Computed properties of Ni4AgAl3 (P4/mmm)

Ni4AgAl3 was modelled from Ni4AuAl3 (P4/mmm) by replacing Au by Ag.

Method
VASP relaxed the cell in r2SCAN, with PBE PAW potentials (Al, Ni, Ag), a 500 eV cutoff, Gaussian smearing of 0.1 eV. A copy was also relaxed with the machine-learned potential PET-OMat-S.

Computing times, on virtual CPUs of a shared Intel Xeon server
Method | k-points | One run
r2SCAN (VASP) | 9×9×6 | not given
r2SCAN (GPAW) | 9×9×6 | 3.2 min on 8 CPUs
MS-B86bl (VASP) | 9×9×6 | not given
PET-OMat-S | n/a | under 1 s on 1 CPU
One run is the wall time to compute the 8-atom cell from scratch, at fixed geometry with those k-points, plus any analysis of its bands, orbitals and charges, which differs between methods.

The properties listed below are for a state with no moment on Ni. The density of states is a broadened average over interpolated bands, and can be 20% or more from the value at the Fermi level itself.

Structure
data_Ni4AgAl3
_symmetry_space_group_name_H-M 'P4/mmm'
_symmetry_Int_Tables_number 123
_cell_length_a 3.956
_cell_length_b 3.956
_cell_length_c 6.261
_cell_angle_alpha 90
_cell_angle_beta 90
_cell_angle_gamma 90
loop_
_atom_site_label
_atom_site_fract_x
_atom_site_fract_y
_atom_site_fract_z
Al1 0 0 0.5
Al2 0.5 0.5 0
Al3 0.5 0.5 0.5
Ni1 0 0.5 0.271
Ag1 0 0 0

Properties
Property | Method and value
Formation energy (eV/atom) | r2SCAN gives −0.447, PET-OMat-S gives −0.446
Volume per atom (Å³) | r2SCAN gives 12.25, PET-OMat-S gives 12.54
Bulk modulus (GPa) | PET-OMat-S gives 154
Density of states at E_F (states/eV per atom) | r2SCAN gives 0.53

It has no band gap in r2SCAN, and the states at the Fermi level are mainly Ni d. The force field EAM has no result, as it relaxes the parent to another structure.

Stability
At 0 K, PET-OMat-S finds no imaginary vibration in a supercell of 64 atoms.